Relaxed structures: Au2Ag

Films of Au2Ag with (100) faces were cut to different thicknesses. Each has the bulk's composition, and bare surfaces. Indices refer to the conventional cell of the ordered crystal (Pnma). On the cubic axes of the simpler crystal in which Ag and Au aren't told apart, (100) is of the type {110}. The in-plane lattice was held at the bulk's, and all atoms relaxed.

Au2Ag (Pnma), relaxed in r2SCAN (our DFT code):
{"group": "Pnma", "cell": {"a": 5.866, "b": 4.047, "c": 8.809}, "sites": [["Ag", "4c", 0.1248, 0.25, 0.9176], ["Au", "4c", 0.1236, 0.25, 0.5841], ["Au", "4c", 0.1275, 0.25, 0.2483]]}

Au2Ag (Pnma), relaxed in PBEsol (our DFT code):
{"group": "Pnma", "cell": {"a": 5.797, "b": 4.004, "c": 8.714}, "sites": [["Ag", "4c", 0.1247, 0.25, 0.9176], ["Au", "4c", 0.1239, 0.25, 0.584], ["Au", "4c", 0.1269, 0.25, 0.2487]]}

Au2Ag (Pnma), relaxed in r2SCAN+SOC (our DFT code):
{"group": "Pnma", "cell": {"a": 5.841, "b": 4.041, "c": 8.787}, "sites": [["Ag", "4c", 0.1243, 0.25, 0.9179], ["Au", "4c", 0.1226, 0.25, 0.5845], ["Au", "4c", 0.1284, 0.25, 0.2487]]}

Au2Ag (Pnma), relaxed in vdW-DF-C09 (SIESTA):
{"group": "Pnma", "cell": {"a": 5.855, "b": 4.017, "c": 8.794}, "sites": [["Ag", "4c", 0.1249, 0.25, 0.9175], ["Au", "4c", 0.1245, 0.25, 0.5837], ["Au", "4c", 0.126, 0.25, 0.2484]]}

The (100) surface of Au2Ag (Pnma), 5.8 Å film, relaxed in r2SCAN (our DFT code):
12
Lattice="4.0475 0 0 0 8.8092 0 0 0 17.3603" pbc="T T F"
Ag 1.012 8.108 6.534
Au 1.012 2.217 6.644
Au 1.012 5.092 6.613
Au 3.036 6.627 7.761
Au 3.036 0.722 7.89
Ag 3.036 3.66 7.873
Ag 1.012 5.149 9.487
Au 1.012 8.088 9.47
Au 1.012 2.182 9.599
Au 3.036 3.717 10.747
Au 3.036 6.592 10.716
Ag 3.036 0.701 10.827

The (100) surface of Au2Ag (Pnma), 5.8 Å film, relaxed in PBEsol (our DFT code):
12
Lattice="4.0037 0 0 0 8.714 0 0 0 17.3603" pbc="T T F"
Au 1.001 5.05 6.622
Ag 1.001 8.016 6.556
Au 1.001 2.2 6.655
Au 3.003 6.556 7.801
Au 3.003 0.722 7.902
Ag 3.003 3.63 7.891
Ag 1.001 5.084 9.47
Au 1.001 7.992 9.459
Au 1.001 2.158 9.56
Au 3.003 3.664 10.738
Au 3.003 6.514 10.705
Ag 3.003 0.698 10.804

The (100) surface of Au2Ag (Pnma), 5.8 Å film, relaxed in r2SCAN+SOC (our DFT code):
12
Lattice="4.0413 0 0 0 8.787 0 0 0 17.3603" pbc="T T F"
Ag 1.01 8.092 6.526
Au 1.01 5.087 6.62
Au 1.01 2.211 6.669
Au 3.031 6.615 7.759
Au 3.031 0.721 7.899
Ag 3.031 3.658 7.874
Ag 1.01 5.129 9.486
Au 1.01 8.066 9.461
Au 1.01 2.172 9.602
Au 3.031 3.7 10.74
Au 3.031 6.576 10.691
Ag 3.031 0.695 10.834

The (100) surface of Au2Ag (Pnma), 5.8 Å film, relaxed in vdW-DF-C09 (SIESTA):
12
Lattice="4.0172 0 0 0 8.7916 0 0 0 17.3603" pbc="T T F"
Ag 1.004 8.081 6.51
Au 1.004 2.218 6.587
Au 1.004 5.1 6.571
Au 3.013 6.609 7.828
Au 3.013 0.73 7.907
Ag 3.013 3.662 7.896
Au 1.004 2.183 9.532
Ag 1.004 5.13 9.464
Au 1.004 8.061 9.454
Au 3.013 3.691 10.79
Au 3.013 6.573 10.773
Ag 3.013 0.711 10.851

The (100) surface of Au2Ag (Pnma), 8.7 Å film, relaxed in r2SCAN (our DFT code):
18
Lattice="4.0475 0 0 0 8.8092 0 0 0 20.2588" pbc="T T F"
Ag 1.012 8.089 6.51
Au 1.012 2.236 6.596
Au 1.012 5.099 6.599
Au 3.036 6.621 7.818
Au 3.036 0.726 7.853
Ag 3.036 3.664 7.911
Ag 1.012 5.136 9.443
Au 1.012 8.076 9.398
Au 1.012 2.2 9.472
Ag 3.036 0.731 10.816
Au 3.036 6.605 10.787
Au 3.036 3.671 10.861
Ag 1.012 8.069 12.348
Au 1.012 2.217 12.441
Au 1.012 5.13 12.406
Au 3.036 0.694 13.66
Ag 3.036 3.684 13.748
Au 3.036 6.641 13.662

The (100) surface of Au2Ag (Pnma), 8.7 Å film, relaxed in PBEsol (our DFT code):
18
Lattice="4.0037 0 0 0 8.714 0 0 0 20.2588" pbc="T T F"
Ag 1.001 8 6.549
Au 1.001 2.205 6.631
Au 1.001 5.05 6.635
Au 3.003 0.721 7.888
Ag 3.003 3.628 7.935
Au 3.003 6.546 7.858
Ag 1.001 5.078 9.446
Au 1.001 7.986 9.399
Au 1.001 2.181 9.47
Ag 3.003 0.721 10.813
Au 3.003 6.538 10.789
Au 3.003 3.629 10.86
Ag 1.001 7.985 12.324
Au 1.001 2.189 12.401
Au 1.001 5.078 12.371
Au 3.003 0.693 13.624
Au 3.003 6.562 13.628
Ag 3.003 3.643 13.709

The (100) surface of Au2Ag (Pnma), 8.7 Å film, relaxed in r2SCAN+SOC (our DFT code):
18
Lattice="4.0413 0 0 0 8.787 0 0 0 20.2588" pbc="T T F"
Ag 1.01 8.071 6.503
Au 1.01 2.226 6.628
Au 1.01 5.09 6.62
Au 3.031 6.606 7.82
Au 3.031 0.723 7.862
Ag 3.031 3.658 7.92
Au 1.01 8.051 9.382
Au 1.01 2.199 9.483
Ag 1.01 5.117 9.451
Ag 3.031 0.723 10.808
Au 3.031 6.592 10.776
Au 3.031 3.657 10.877
Ag 1.01 8.052 12.339
Au 1.01 2.213 12.439
Au 1.01 5.117 12.397
Au 3.031 0.697 13.639
Au 3.031 6.62 13.631
Ag 3.031 3.677 13.756

The (100) surface of Au2Ag (Pnma), 8.7 Å film, relaxed in vdW-DF-C09 (SIESTA):
18
Lattice="4.0172 0 0 0 8.7916 0 0 0 20.2588" pbc="T T F"
Ag 1.004 8.067 6.496
Au 1.004 2.219 6.562
Au 1.004 5.101 6.568
Au 3.013 0.726 7.885
Ag 3.013 3.66 7.918
Au 3.013 6.602 7.86
Ag 1.004 5.125 9.423
Au 1.004 8.062 9.401
Au 1.004 2.202 9.451
Ag 3.013 0.729 10.836
Au 3.013 6.597 10.808
Au 3.013 3.666 10.858
Ag 1.004 8.056 12.341
Au 1.004 2.206 12.399
Au 1.004 5.121 12.374
Au 3.013 0.705 13.691
Au 3.013 6.615 13.697
Ag 3.013 3.671 13.763

The (100) surface of Au2Ag (Pnma), 11.6 Å film, relaxed in r2SCAN (our DFT code):
24
Lattice="4.0475 0 0 0 8.8092 0 0 0 23.1573" pbc="T T F"
Ag 1.012 8.096 6.495
Au 1.012 2.235 6.578
Au 1.012 5.113 6.57
Au 3.036 0.733 7.849
Au 3.036 6.63 7.817
Ag 3.036 3.676 7.881
Au 1.012 2.209 9.436
Ag 1.012 5.146 9.406
Au 1.012 8.079 9.381
Ag 3.036 0.727 10.839
Au 3.036 3.672 10.835
Au 3.036 6.623 10.807
Au 1.012 5.137 12.322
Ag 1.012 8.082 12.319
Au 1.012 2.187 12.35
Au 3.036 6.6 13.722
Au 3.036 0.73 13.777
Ag 3.036 3.663 13.752
Au 1.012 2.18 15.341
Ag 1.012 5.133 15.277
Au 1.012 8.076 15.308
Au 3.036 3.696 16.587
Au 3.036 6.574 16.58
Ag 3.036 0.713 16.662

The (100) surface of Au2Ag (Pnma), 11.6 Å film, relaxed in PBEsol (our DFT code):
24
Lattice="4.0037 0 0 0 8.714 0 0 0 23.1573" pbc="T T F"
Au 1.001 2.211 6.632
Au 1.001 5.065 6.626
Ag 1.001 8.003 6.562
Au 3.003 0.73 7.907
Ag 3.003 3.637 7.931
Au 3.003 6.552 7.882
Ag 1.001 5.088 9.433
Au 1.001 7.99 9.408
Au 1.001 2.18 9.459
Ag 3.003 0.719 10.848
Au 3.003 3.63 10.849
Au 3.003 6.548 10.821
Au 1.001 2.166 12.337
Au 1.001 5.084 12.309
Ag 1.001 7.995 12.309
Au 3.003 0.724 13.749
Ag 3.003 3.626 13.724
Au 3.003 6.534 13.698
Ag 1.001 5.077 15.226
Au 1.001 2.162 15.276
Au 1.001 7.984 15.251
Au 3.003 3.649 16.531
Au 3.003 6.503 16.525
Ag 3.003 0.711 16.595

The (100) surface of Au2Ag (Pnma), 11.6 Å film, relaxed in r2SCAN+SOC (our DFT code):
24
Lattice="4.0413 0 0 0 8.787 0 0 0 23.1573" pbc="T T F"
Ag 1.01 8.078 6.499
Au 1.01 2.228 6.613
Au 1.01 5.107 6.592
Au 3.031 6.615 7.826
Au 3.031 0.732 7.868
Ag 3.031 3.67 7.894
Ag 1.01 5.13 9.416
Au 1.01 8.055 9.379
Au 1.01 2.201 9.455
Ag 3.031 0.722 10.842
Au 3.031 3.658 10.846
Au 3.031 6.606 10.803
Au 1.01 5.129 12.311
Ag 1.01 8.065 12.316
Au 1.01 2.181 12.355
Ag 3.031 3.657 13.742
Au 3.031 6.586 13.703
Au 3.031 0.732 13.778
Au 1.01 2.172 15.331
Ag 1.01 5.117 15.264
Au 1.01 8.055 15.289
Au 3.031 6.559 16.544
Au 3.031 3.68 16.565
Ag 3.031 0.709 16.658

The (100) surface of Au2Ag (Pnma), 11.6 Å film, relaxed in vdW-DF-C09 (SIESTA):
24
Lattice="4.0172 0 0 0 8.7916 0 0 0 23.1573" pbc="T T F"
Au 1.004 2.226 6.547
Au 1.004 5.116 6.549
Ag 1.004 8.074 6.489
Au 3.013 0.737 7.884
Ag 3.013 3.672 7.902
Au 3.013 6.611 7.865
Au 1.004 2.21 9.424
Ag 1.004 5.135 9.401
Au 1.004 8.067 9.388
Ag 3.013 0.729 10.845
Au 3.013 3.667 10.838
Au 3.013 6.607 10.819
Au 1.004 2.185 12.339
Au 1.004 5.125 12.319
Ag 1.004 8.062 12.312
Au 3.013 6.582 13.733
Au 3.013 0.725 13.769
Ag 3.013 3.657 13.756
Au 1.004 2.181 15.292
Ag 1.004 5.12 15.256
Au 1.004 8.055 15.273
Au 3.013 3.675 16.609
Au 3.013 6.566 16.61
Ag 3.013 0.717 16.668
